Relaxed structures from a DFT study of Ge on W's site in WO3 (P21/c)

They can include metastable forms and reference structures, such as a clean host or a free molecule. Learned potentials proposed many of the starting structures, and made any amorphous part.

A periodic cell (GeO48W15, charge -2), relaxed in r2SCAN:
64
Lattice="0 -10.3897 0 10.5708 0 0.0118 5.0934 -5.1948 7.7434" pbc="T T T"
O 4.026 -6.794 0.035
O 9.205 -6.799 0.035
O 6.58 -3.629 0.013
O 3.938 -1.641 0.027
O 9.285 -1.629 0.039
O 2.438 -5.373 1.649
W 1.269 -3.969 1.649
O 2.422 -10.583 1.704
O 7.732 -10.535 1.66
O 5.054 -10.202 1.658
O 10.349 -10.209 1.724
W 6.546 -9.165 1.65
Ge 1.284 -9.134 1.679
O 10.345 -5.023 1.67
O 7.742 -5.332 1.799
O 5.051 -5.023 1.797
W 6.55 -3.906 1.768
O 2.743 -7.986 2.105
O 10.724 -7.639 2.106
W 3.816 -11.694 2.184
W 9.309 -11.672 2.19
O 8.035 -7.968 2.203
O 5.441 -7.616 2.205
W 3.914 -6.598 2.195
W 9.238 -6.593 2.2
O 2.753 -2.81 2.215
O 8.047 -2.698 2.183
O 5.383 -2.382 2.159
O 10.738 -2.442 2.208
O 6.503 -9.455 3.827
O 11.804 -9.369 3.81
O 11.786 -4.276 3.84
O 3.874 -11.326 3.915
O 9.19 -11.337 3.925
O 3.815 -6.22 3.92
O 9.25 -6.209 3.926
O 6.516 -4.128 3.947
O 12.849 -12.781 5.523
W 6.461 -9.009 5.527
W 11.735 -9.023 5.531
O 4.895 -8.046 5.548
O 7.578 -7.591 5.51
W 11.742 -3.819 5.537
O 4.847 -13.201 5.57
O 10.179 -13.238 5.553
O 7.591 -12.728 5.595
O 10.175 -8.059 5.592
O 12.845 -7.59 5.614
W 6.439 -14.148 5.718
O 10.671 -10.629 6.024
O 13.248 -10.2 6.033
O 5.354 -5.444 6.01
O 7.998 -5.023 6.013
W 9.131 -11.612 6.059
W 14.424 -11.61 6.065
O 5.368 -10.608 6.071
O 7.984 -10.18 6.058
W 9.144 -6.416 6.066
W 14.415 -6.422 6.069
O 10.669 -5.427 6.089
O 13.256 -5.001 6.063
O 6.406 -14.001 7.631
O 11.689 -13.933 7.682
O 6.412 -8.747 7.678

A periodic cell (GeO48W15), relaxed in r2SCAN:
64
Lattice="0 -10.3897 0 10.5708 0 0.0118 5.0934 -5.1948 7.7434" pbc="T T T"
O 3.924 -1.621 0.031
O 9.243 -6.796 0.092
O 1.93 -8.247 0.704
O 10.279 -10.176 1.546
W 6.519 -9.21 1.642
O 2.397 -5.43 1.626
O 5.024 -4.972 1.643
W 1.259 -4.023 1.64
W 6.63 -3.808 1.632
O 7.695 -10.586 1.653
O 5.005 -10.22 1.704
O 7.667 -5.323 1.688
O 10.3 -5.032 1.736
O 2.355 -10.643 1.834
O 2.775 -8 1.947
Ge 11.719 -9.238 2.038
W 4.048 -6.44 2.116
O 8.06 -2.73 2.144
O 5.398 -2.419 2.095
W 3.788 -11.729 2.213
W 9.322 -11.664 2.156
O 7.98 -7.968 2.172
O 5.429 -7.614 2.177
W 9.184 -6.599 2.242
O 2.755 -2.866 2.171
O 10.732 -2.413 2.174
O 10.627 -7.674 2.374
O 6.5 -9.453 3.817
O 11.799 -4.259 3.828
O 6.445 -4.234 3.76
O 9.225 -11.307 3.873
O 11.76 -9.488 3.855
O 3.867 -6.199 3.857
O 9.045 -6.131 3.947
O 3.896 -11.46 3.955
W 6.487 -3.838 5.445
O 10.218 -13.195 5.511
O 7.62 -12.832 5.511
W 6.442 -9.039 5.52
O 4.907 -8.022 5.513
O 12.886 -7.616 5.501
W 11.743 -3.837 5.53
O 12.913 -12.841 5.577
W 11.729 -8.976 5.577
O 10.195 -7.996 5.558
O 7.578 -7.618 5.554
O 4.983 -13.253 5.764
W 9.159 -11.612 6.04
O 7.951 -10.244 6.019
W 14.445 -6.424 6.05
O 10.583 -5.393 6.041
O 13.223 -5.067 6.034
W 14.403 -11.619 6.117
O 5.344 -10.61 6.052
O 10.647 -10.583 6.069
O 13.238 -10.225 6.06
W 9.082 -6.41 6.074
O 5.365 -5.388 6.074
O 7.884 -4.994 6.143
O 11.714 -8.705 7.63
O 11.647 -13.995 7.672
O 9.123 -12.01 7.747
O 6.37 -8.803 7.672
O 14.351 -6.861 7.744

A periodic cell (GeO48W15, charge +2), relaxed in r2SCAN:
64
Lattice="0 -10.3897 0 10.5708 0 0.0118 5.0934 -5.1948 7.7434" pbc="T T T"
O 3.848 -6.854 0.022
O 3.955 -1.574 0.038
O 9.24 -1.578 0.035
O 9.319 -6.848 0.053
O 1.271 -0.525 0.767
O 10.749 -10.219 1.44
O 2.387 -10.361 1.532
O 5.096 -10.224 1.633
W 6.505 -9.062 1.621
O 7.794 -5.283 1.593
O 5.081 -5.021 1.56
O 10.386 -5.049 1.643
W 6.549 -4.001 1.644
W 1.208 -3.884 1.62
O 7.897 -10.372 1.66
O 2.494 -5.268 1.689
O 5.397 -7.576 2.084
O 2.701 -2.647 2.139
O 10.652 -2.412 2.126
W 3.981 -11.765 2.197
W 9.124 -11.729 2.191
O 7.983 -7.851 2.185
W 9.237 -6.56 2.205
W 3.857 -6.502 2.182
O 2.731 -7.929 2.32
O 10.697 -7.669 2.286
O 7.974 -2.688 2.272
O 5.411 -2.446 2.254
Ge 11.875 -9.001 2.38
O 6.485 -4.336 3.703
O 6.479 -9.372 3.774
O 11.774 -4.174 3.788
O 3.851 -11.274 3.876
O 9.234 -11.256 3.873
O 3.948 -6.076 3.876
O 9.135 -6.08 3.89
O 11.755 -9.626 4.009
W 6.46 -3.815 5.365
O 10.239 -13.107 5.528
O 7.621 -12.843 5.458
O 12.943 -12.799 5.514
W 6.458 -8.982 5.481
O 4.938 -7.927 5.532
O 7.626 -7.582 5.513
O 12.914 -7.619 5.507
W 11.75 -3.771 5.491
O 4.986 -13.169 5.561
O 10.232 -7.928 5.582
W 11.726 -8.932 5.722
O 5.308 -10.525 6.02
O 7.892 -10.237 5.982
O 10.553 -5.305 6.034
O 13.181 -5.046 6.001
W 9.132 -11.586 6.084
W 14.401 -11.572 6.104
W 14.446 -6.366 6.072
W 9.074 -6.341 6.079
O 5.324 -5.285 6.082
O 7.852 -4.97 6.124
O 10.569 -10.512 6.232
O 13.199 -10.224 6.188
O 11.696 -13.914 7.654
O 6.407 -8.739 7.652
O 11.715 -8.604 7.704

A periodic cell (GeO48W15, charge +4), relaxed in r2SCAN:
64
Lattice="0 -10.3897 0 10.5708 0 0.0118 5.0934 -5.1948 7.7434" pbc="T T T"
O 9.364 -6.883 0.027
O 3.832 -6.832 0.033
O 4.035 -1.608 0.047
O 9.213 -1.556 0.047
O 1.129 -10.916 0.932
O 2.267 -10.29 1.418
O 10.667 -10.159 1.495
O 7.777 -5.331 1.541
O 5.061 -4.98 1.546
O 5.035 -10.181 1.631
W 6.449 -9.008 1.622
O 10.352 -4.998 1.634
W 6.561 -4.015 1.626
W 1.172 -3.845 1.617
O 7.81 -10.426 1.683
O 2.463 -5.267 1.724
O 5.423 -7.513 2.077
O 2.719 -2.619 2.102
O 10.659 -2.348 2.108
W 4.053 -11.793 2.19
W 9.033 -11.72 2.208
O 8.025 -7.896 2.17
O 10.754 -7.569 2.216
W 9.214 -6.547 2.194
W 3.84 -6.433 2.202
O 8.006 -2.77 2.314
O 5.48 -2.445 2.311
Ge 11.891 -8.879 2.408
O 2.824 -7.955 2.358
O 6.52 -4.461 3.693
O 6.434 -9.34 3.772
O 11.737 -4.132 3.777
O 3.858 -11.296 3.865
O 9.175 -11.254 3.885
O 9.135 -6.106 3.883
O 3.944 -6.026 3.899
O 11.745 -9.628 3.983
O 7.698 -12.927 5.44
W 6.591 -3.961 5.351
O 10.28 -13.008 5.528
O 13.013 -12.861 5.515
W 6.428 -8.961 5.477
O 4.997 -7.801 5.539
O 7.707 -7.659 5.518
O 13.004 -7.689 5.507
W 11.712 -3.756 5.482
O 5.121 -13.119 5.555
O 10.339 -7.885 5.573
W 11.897 -9.084 5.739
O 5.213 -10.434 6.016
O 7.758 -10.305 5.993
O 10.496 -5.224 6.018
O 13.082 -5.088 6.002
W 14.528 -11.744 6.067
W 9.075 -11.57 6.098
W 9.216 -6.516 6.064
W 14.405 -6.332 6.093
O 7.812 -5.105 6.091
O 10.47 -10.422 6.208
O 13.141 -10.333 6.154
O 5.242 -5.155 6.165
O 6.397 -8.713 7.65
O 11.681 -13.897 7.655
O 11.744 -8.612 7.696

A periodic cell (GeO48W15, charge -1, atomic moments summing to 0.8 μB), relaxed in r2SCAN:
64
Lattice="0 -10.3897 0 10.5708 0 0.0118 5.0934 -5.1948 7.7434" pbc="T T T"
O 1.403 -8.853 0.014
O 4.019 -6.808 0.031
O 9.153 -6.769 0.043
O 3.919 -1.636 0.025
O 9.289 -1.628 0.039
W 6.535 -9.167 1.648
W 1.258 -3.974 1.643
O 2.459 -10.524 1.715
O 7.757 -10.517 1.662
O 5.07 -10.225 1.669
O 2.472 -5.34 1.651
O 5.086 -5.029 1.74
O 10.359 -5.05 1.656
W 6.557 -3.882 1.656
O 10.388 -10.249 1.764
O 7.75 -5.324 1.774
Ge 1.272 -9.093 1.871
O 10.701 -7.645 2.052
O 7.988 -2.698 2.135
O 5.358 -2.416 2.104
W 3.815 -11.701 2.195
W 9.297 -11.662 2.194
O 8.019 -7.955 2.217
O 2.74 -7.945 2.17
O 5.439 -7.623 2.202
W 3.925 -6.573 2.199
W 9.2 -6.577 2.191
O 2.705 -2.767 2.22
O 10.677 -2.49 2.226
O 6.507 -9.455 3.837
O 11.791 -9.371 3.805
O 11.789 -4.282 3.845
O 3.9 -11.376 3.931
O 9.158 -11.359 3.928
O 3.859 -6.179 3.918
O 9.238 -6.2 3.919
O 6.484 -4.159 3.869
O 12.88 -12.8 5.522
W 6.454 -9.003 5.533
W 11.743 -9.003 5.534
O 4.889 -8.046 5.541
O 7.57 -7.583 5.521
W 11.746 -3.818 5.537
O 10.188 -13.236 5.557
O 7.587 -12.764 5.574
O 10.168 -8.042 5.582
O 12.847 -7.584 5.571
W 6.487 -3.813 5.575
O 4.925 -13.232 5.725
O 10.669 -10.62 6.007
O 13.245 -10.192 6.001
O 5.369 -5.439 6.027
W 9.141 -11.604 6.061
W 14.413 -11.604 6.077
O 5.357 -10.61 6.084
O 7.974 -10.195 6.07
W 9.147 -6.433 6.072
W 14.43 -6.415 6.075
O 10.649 -5.425 6.096
O 7.974 -5.001 6.051
O 13.251 -5.013 6.074
O 11.685 -13.934 7.684
O 11.679 -8.812 7.661
O 6.396 -8.739 7.679

A periodic cell (GeO48W15, charge +1, atomic moments summing to 0.9 μB), relaxed in r2SCAN:
64
Lattice="0 -10.3897 0 10.5708 0 0.0118 5.0934 -5.1948 7.7434" pbc="T T T"
O 3.803 -6.9 0.055
O 9.27 -6.827 0.098
O 3.884 -1.59 0.065
O 9.163 -1.636 0.053
O 0.485 -9.544 0.69
O 4.999 -5.057 1.516
O 8.03 -10.415 1.719
O 5.225 -10.291 1.681
W 6.554 -9.073 1.685
O 7.721 -5.337 1.728
O 10.336 -4.966 1.694
W 6.462 -4.02 1.656
W 1.238 -3.875 1.667
O 2.414 -5.348 1.759
O 2.529 -10.483 1.863
O 10.745 -2.23 2.017
O 5.431 -7.607 2.082
O 5.413 -2.468 2.122
W 9.058 -11.863 2.244
W 3.88 -11.712 2.234
W 9.284 -6.568 2.25
W 3.866 -6.513 2.196
O 2.743 -2.767 2.238
Ge 12.004 -9.067 2.282
O 8.051 -7.901 2.258
O 10.77 -7.631 2.31
O 2.795 -7.96 2.399
O 7.995 -2.849 2.368
O 6.494 -9.431 3.816
O 6.348 -4.326 3.763
O 11.684 -4.158 3.822
O 9.226 -11.409 3.936
O 11.588 -9.62 3.922
O 3.987 -6.117 3.893
O 9.206 -6.127 3.95
O 3.959 -11.395 3.956
W 6.402 -3.849 5.449
O 7.547 -12.857 5.471
W 6.486 -9.036 5.527
O 12.867 -7.684 5.47
O 7.597 -7.618 5.518
W 11.754 -3.833 5.546
O 4.874 -13.245 5.608
O 12.885 -12.828 5.552
O 4.901 -8.033 5.588
O 10.186 -8.012 5.646
O 10.182 -13.223 5.654
W 11.697 -9.018 5.668
O 7.899 -10.275 6.004
O 13.183 -5.104 5.96
O 7.876 -5.025 6.035
W 9.114 -11.676 6.105
W 14.417 -11.623 6.126
O 5.321 -10.589 6.098
O 13.183 -10.274 6.074
W 14.431 -6.467 6.083
W 9.092 -6.389 6.105
O 5.315 -5.418 6.089
O 10.588 -5.382 6.121
O 10.558 -10.606 6.217
O 6.426 -13.976 7.697
O 11.782 -13.981 7.707
O 6.465 -8.776 7.69
O 11.756 -8.74 7.688

A periodic cell (GeO48W15, charge +3, atomic moments summing to 0.9 μB), relaxed in r2SCAN:
64
Lattice="0 -10.3897 0 10.5708 0 0.0118 5.0934 -5.1948 7.7434" pbc="T T T"
O 9.339 -6.853 0.036
O 3.814 -6.819 0.029
O 4.012 -1.597 0.058
O 9.21 -1.552 0.054
O 1.19 -10.878 0.932
O 2.304 -10.318 1.445
O 10.733 -10.104 1.419
O 7.753 -5.35 1.547
O 5.041 -4.975 1.542
O 5.04 -10.187 1.636
W 6.446 -9.002 1.637
W 6.551 -4.025 1.642
W 1.151 -3.822 1.635
O 7.814 -10.434 1.681
O 2.434 -5.285 1.734
O 10.326 -4.971 1.652
O 5.425 -7.509 2.065
O 2.737 -2.646 2.106
O 10.683 -2.308 2.098
W 4.062 -11.805 2.179
W 9.024 -11.739 2.191
O 8.034 -7.903 2.176
O 10.764 -7.542 2.186
W 9.209 -6.539 2.187
W 3.821 -6.427 2.175
O 2.843 -7.988 2.33
O 8.015 -2.793 2.321
O 5.497 -2.445 2.318
Ge 11.89 -8.841 2.452
O 6.517 -4.451 3.695
O 6.441 -9.334 3.769
O 11.741 -4.122 3.78
O 3.861 -11.3 3.851
O 9.192 -11.258 3.864
O 9.143 -6.115 3.881
O 3.937 -6.047 3.878
O 11.712 -9.651 3.981
O 7.623 -12.865 5.42
W 6.6 -3.946 5.364
O 10.221 -13.081 5.543
O 12.951 -12.802 5.523
W 6.431 -8.945 5.48
O 4.926 -7.884 5.545
O 7.634 -7.59 5.518
O 12.927 -7.641 5.496
W 11.713 -3.744 5.492
O 5.045 -13.197 5.599
O 10.26 -7.949 5.601
W 11.897 -9.079 5.752
O 5.27 -10.506 6.007
O 7.831 -10.24 5.98
O 10.555 -5.295 6.024
O 13.144 -5.042 5.995
W 14.543 -11.75 6.064
W 9.085 -11.56 6.084
O 13.193 -10.264 6.136
W 9.227 -6.514 6.063
W 14.416 -6.334 6.085
O 5.299 -5.25 6.139
O 7.866 -5.033 6.094
O 10.528 -10.492 6.223
O 11.681 -13.904 7.667
O 6.389 -8.722 7.662
O 11.74 -8.614 7.713

A periodic cell (GeO48W15, charge -3, atomic moments summing to 1 μB), relaxed in r2SCAN:
64
Lattice="0 -10.3897 0 10.5708 0 0.0118 5.0934 -5.1948 7.7434" pbc="T T T"
O 4.057 -6.789 0.044
O 9.188 -6.799 0.042
O 6.575 -3.632 0.019
O 3.932 -1.646 0.039
O 9.302 -1.633 0.052
O 7.717 -10.556 1.64
O 2.418 -5.377 1.635
O 2.408 -10.577 1.701
O 5.042 -10.192 1.656
O 10.337 -10.184 1.738
W 6.547 -9.168 1.656
Ge 1.287 -9.105 1.681
O 10.315 -4.998 1.668
W 1.263 -3.975 1.654
O 7.711 -5.355 1.797
O 5.032 -5.008 1.804
W 6.557 -3.883 1.771
O 2.759 -7.974 2.086
O 10.728 -7.608 2.102
W 3.804 -11.687 2.177
W 9.316 -11.656 2.182
O 8.048 -7.991 2.199
O 5.456 -7.61 2.227
W 3.938 -6.582 2.19
W 9.222 -6.583 2.192
O 2.748 -2.807 2.212
O 8.052 -2.717 2.164
O 5.383 -2.373 2.158
O 10.737 -2.423 2.228
O 6.51 -9.479 3.817
O 11.812 -9.352 3.777
O 11.787 -4.295 3.824
O 3.858 -11.319 3.901
O 9.151 -11.331 3.909
O 3.797 -6.213 3.91
O 9.224 -6.202 3.914
O 6.522 -4.12 3.935
O 10.23 -13.195 5.547
O 12.873 -12.798 5.53
W 6.459 -9.087 5.534
W 11.726 -9.092 5.516
O 4.94 -8.004 5.541
O 7.6 -7.608 5.524
W 11.741 -3.893 5.54
O 4.903 -13.148 5.574
O 7.617 -12.747 5.622
O 10.226 -8.006 5.586
O 12.863 -7.601 5.632
W 6.424 -3.852 5.726
O 10.647 -10.597 5.974
O 13.244 -10.188 6.019
O 5.314 -5.415 5.985
O 7.99 -5.025 6.013
W 9.091 -11.681 6.05
W 14.378 -11.672 6.055
O 5.334 -10.577 6.053
O 7.979 -10.178 6.071
W 9.099 -6.48 6.06
W 14.376 -6.495 6.063
O 10.63 -5.397 6.066
O 13.248 -5.005 6.07
O 6.397 -14.006 7.641
O 11.685 -13.925 7.695
O 6.401 -8.738 7.691

A periodic cell (GeO48W15, charge +1, atomic moments summing to 0.9 μB), relaxed in r2SCAN:
64
Lattice="0 -10.3897 0 10.5708 0 0.0118 5.0934 -5.1948 7.7434" pbc="T T T"
O 4.003 -6.814 0.027
O 3.908 -1.607 0.037
O 9.252 -6.799 0.09
O 2.04 -8.262 0.904
O 10.23 -10.186 1.475
W 6.514 -9.226 1.643
O 2.395 -5.481 1.647
O 5.058 -4.915 1.601
W 1.27 -4.029 1.649
W 6.676 -3.766 1.64
O 7.674 -10.607 1.666
O 4.978 -10.219 1.709
O 7.693 -5.306 1.685
O 10.323 -5.051 1.744
O 2.319 -10.641 1.839
O 2.768 -8.029 2.03
Ge 11.612 -9.332 2.145
W 4.109 -6.333 2.109
O 5.423 -2.403 2.083
W 3.785 -11.722 2.203
W 9.329 -11.677 2.164
O 7.95 -7.957 2.157
O 5.377 -7.616 2.152
W 9.173 -6.602 2.223
O 2.776 -2.88 2.155
O 8.094 -2.732 2.199
O 10.747 -2.413 2.158
O 10.632 -7.717 2.324
O 6.441 -4.228 3.729
O 6.487 -9.44 3.805
O 3.909 -6.116 3.849
O 11.8 -4.247 3.828
O 3.88 -11.468 3.939
O 9.258 -11.297 3.874
O 11.713 -9.559 3.908
O 9.061 -6.166 3.931
W 6.467 -3.839 5.418
O 10.217 -13.18 5.518
O 7.606 -12.844 5.535
W 6.439 -9.041 5.511
O 4.911 -8.013 5.514
O 12.894 -7.621 5.454
W 11.738 -3.838 5.533
O 12.911 -12.846 5.587
W 11.729 -8.962 5.625
O 10.201 -7.991 5.59
O 7.578 -7.621 5.555
O 4.971 -13.25 5.739
O 5.334 -10.607 6.032
O 7.94 -10.257 5.996
O 10.557 -5.384 6.033
O 13.205 -5.078 6.036
W 9.165 -11.613 6.058
W 14.395 -11.621 6.115
O 10.63 -10.566 6.143
O 13.232 -10.23 6.073
W 9.057 -6.401 6.08
W 14.446 -6.422 6.052
O 5.358 -5.377 6.082
O 7.858 -4.99 6.145
O 11.778 -8.651 7.64
O 11.637 -14.015 7.675
O 6.383 -8.833 7.68
O 14.331 -6.876 7.739

A periodic cell (GeO48W15, charge -1, atomic moments summing to 0.8 μB), relaxed in r2SCAN:
64
Lattice="0 -10.3897 0 10.5708 0 0.0118 5.0934 -5.1948 7.7434" pbc="T T T"
O 4.025 -6.802 0.026
O 9.128 -6.762 0.038
O 3.883 -1.616 0.022
O 9.291 -1.624 0.032
O 7.719 -10.543 1.646
W 6.529 -9.18 1.643
O 2.432 -5.36 1.64
W 1.251 -3.986 1.639
O 2.416 -10.551 1.731
O 5.037 -10.199 1.66
O 5.047 -5.017 1.748
O 10.32 -5.019 1.663
W 6.561 -3.886 1.671
O 10.348 -10.214 1.751
O 7.714 -5.351 1.788
Ge 1.276 -9.116 1.866
O 10.718 -7.626 2.028
O 2.741 -7.957 2.137
O 8.008 -2.721 2.118
O 5.363 -2.392 2.07
W 3.807 -11.712 2.186
W 9.304 -11.664 2.184
O 8.033 -7.979 2.215
O 5.441 -7.612 2.213
W 3.934 -6.575 2.192
W 9.2 -6.589 2.187
O 2.721 -2.791 2.217
O 10.702 -2.451 2.224
O 6.491 -9.465 3.837
O 11.765 -9.348 3.809
O 11.773 -4.286 3.846
O 6.468 -4.135 3.844
O 3.914 -11.395 3.926
O 9.142 -11.36 3.918
O 3.836 -6.19 3.916
O 9.241 -6.218 3.92
O 10.176 -13.234 5.549
O 12.868 -12.802 5.513
W 6.443 -9.004 5.53
W 11.738 -9.009 5.541
O 4.879 -8.043 5.538
O 7.561 -7.587 5.509
W 11.734 -3.815 5.536
O 7.571 -12.767 5.586
O 10.156 -8.045 5.616
O 12.834 -7.578 5.586
W 6.476 -3.821 5.561
O 4.91 -13.235 5.739
O 10.657 -10.622 5.995
O 13.236 -10.196 5.971
O 5.361 -5.433 6.009
O 7.953 -5 6.02
W 9.127 -11.606 6.057
W 14.411 -11.611 6.07
O 5.344 -10.604 6.094
O 7.962 -10.196 6.066
W 9.139 -6.438 6.064
W 14.416 -6.414 6.065
O 10.631 -5.419 6.102
O 13.24 -5.012 6.073
O 6.486 -14.066 7.738
O 11.68 -13.929 7.684
O 11.689 -8.833 7.67
O 6.389 -8.737 7.679

A periodic cell (GeO120W39, charge -2), relaxed in r2SCAN:
160
Lattice="5.0934 -10.3897 7.7434 -10.3788 -5.1948 -7.7494 5.4774 -10.3897 -7.7316" pbc="T T T"
Ge -3.629 -14.311 -13.825
O -3.689 -14.568 -11.663
O -1.032 -16.545 -11.565
O -6.25 -11.411 -11.576
W -3.748 -14.208 -9.956
O 0 -18.396 -9.898
O -2.598 -17.983 -9.939
W 1.535 -14.191 -9.943
O -5.288 -13.222 -9.884
O -0.007 -13.214 -9.908
O -2.611 -12.791 -9.891
O -7.502 -10.206 -9.46
O -2.222 -10.192 -9.451
W -1.061 -21.986 -9.409
O -2.231 -20.579 -9.435
W -1.065 -16.788 -9.412
O -4.81 -15.807 -9.43
O 0.465 -15.804 -9.429
O -2.223 -15.384 -9.439
W -6.345 -11.609 -9.41
W -1.08 -11.602 -9.406
O -4.818 -10.612 -9.429
O 1.517 -19.145 -7.785
O 1.508 -13.957 -7.796
O -3.78 -8.759 -7.804
O -1.145 -22.388 -7.699
O -1.132 -17.17 -7.698
O -3.779 -13.99 -7.704
O -6.417 -12.006 -7.699
O -1.157 -11.984 -7.693
O 4.16 -12.008 -7.689
O -6.435 -6.816 -7.703
O 2.617 -20.961 -6.053
O -0.053 -20.588 -6.065
W 1.451 -19.558 -6.075
O 5.213 -15.383 -6.062
W 1.516 -14.272 -6.063
O -5.367 -10.187 -6.075
O -0.073 -10.157 -6.063
W 1.446 -9.169 -6.084
W -3.913 -9.089 -6.077
O -5.334 -5 -6.073
O -2.66 -15.748 -5.974
O 2.62 -15.746 -6.034
O -0.038 -15.361 -6.016
W -3.842 -14.366 -5.982
O -2.68 -10.511 -6.009
O 2.613 -10.549 -6.045
O 5.243 -10.19 -6.021
O -7.975 -5.383 -6.022
O 2.939 -23.602 -5.608
O 0.387 -23.217 -5.62
O -2.302 -18.325 -5.563
O 0.381 -17.979 -5.578
O 2.947 -13.117 -5.591
O 0.315 -12.754 -5.592
O 2.964 -7.968 -5.556
O -4.957 -7.575 -5.613
O 0.375 -7.568 -5.561
W -6.587 -6.494 -5.564
W -1.107 -22.209 -5.549
O 2.969 -18.367 -5.542
W 4.112 -16.951 -5.529
W -1.113 -16.911 -5.529
O -2.345 -13.132 -5.502
O -4.938 -12.762 -5.529
O 5.642 -12.809 -5.543
W -6.462 -11.771 -5.532
W -1.214 -11.719 -5.526
W 4.227 -11.652 -5.548
O -7.614 -8.007 -5.542
O -2.324 -7.935 -5.547
W -1.149 -6.561 -5.53
O 1.399 -19.804 -3.918
O 1.416 -14.581 -3.905
O 6.679 -14.623 -3.902
O -3.908 -9.392 -3.915
O 1.399 -9.402 -3.917
O -3.887 -4.215 -3.923
O 4.028 -21.807 -3.832
O -1.156 -16.573 -3.805
O 4.08 -16.554 -3.815
O -3.888 -14.562 -3.81
O 4.096 -11.355 -3.812
O -6.526 -11.33 -3.829
O -1.19 -11.32 -3.811
O -1.195 -6.151 -3.817
W 1.344 -19.388 -2.207
W 6.635 -19.391 -2.199
O -0.187 -18.413 -2.175
O 5.093 -18.405 -2.172
O -2.784 -17.984 -2.197
O 2.497 -17.984 -2.19
O 7.769 -17.979 -2.18
W 1.345 -14.191 -2.196
W 6.641 -14.201 -2.197
O -5.509 -13.17 -2.19
O -0.183 -13.198 -2.176
O 5.1 -13.211 -2.155
O 2.503 -12.789 -2.168
O -2.774 -12.732 -2.185
W -3.938 -8.989 -2.209
W 1.342 -9.005 -2.205
O -0.189 -8.008 -2.179
O -2.792 -7.584 -2.204
O 2.497 -7.599 -2.181
W 1.356 -3.799 -2.205
O -0.19 -2.83 -2.176
O -2.797 -2.409 -2.195
W -3.942 -14.135 -2.047
O 5.544 -21.001 -1.7
O 8.145 -20.592 -1.689
W -1.25 -16.779 -1.666
W 4.03 -16.796 -1.658
O -5.028 -15.821 -1.703
O 0.298 -15.805 -1.67
O 5.557 -15.803 -1.673
O -2.372 -15.388 -1.717
O 2.88 -15.392 -1.688
W -1.265 -11.586 -1.674
W 4.031 -11.601 -1.665
O -5.018 -10.59 -1.685
O 0.285 -10.6 -1.688
O -2.404 -10.167 -1.69
O 2.88 -10.194 -1.701
W -1.255 -6.397 -1.668
O 0.274 -5.41 -1.675
O -2.415 -5.001 -1.698
O 6.595 -19.154 -0.056
O -3.962 -13.986 -0.121
O 1.324 -3.569 -0.054
O 1.32 -13.953 -0.049
O 6.629 -13.959 -0.039
O -1.306 -11.991 0.038
O 1.303 -8.778 -0.046
O -1.334 -6.818 0.037
O 3.971 -17.203 0.052
O 3.971 -11.984 0.052
O 7.745 -15.755 1.718
O 2.451 -15.739 1.689
O 5.06 -15.367 1.693
W 1.252 -14.37 1.661
W 6.595 -14.365 1.676
O 2.416 -10.564 1.7
O -0.272 -10.2 1.702
W 1.231 -9.188 1.667
O 2.406 -5.387 1.679
W 1.258 -3.979 1.657
O 5.01 -10.175 1.753
O 2.766 -13.161 2.187
O 0.158 -12.788 2.169
O 5.457 -12.775 2.183
W -1.4 -11.823 2.184
W 3.94 -11.777 2.219
O 2.764 -7.973 2.194
O 0.161 -7.579 2.165
O 6.504 -14.601 3.83
O 1.205 -9.406 3.821
O 3.864 -11.385 3.931
W 3.845 -11.596 6.076
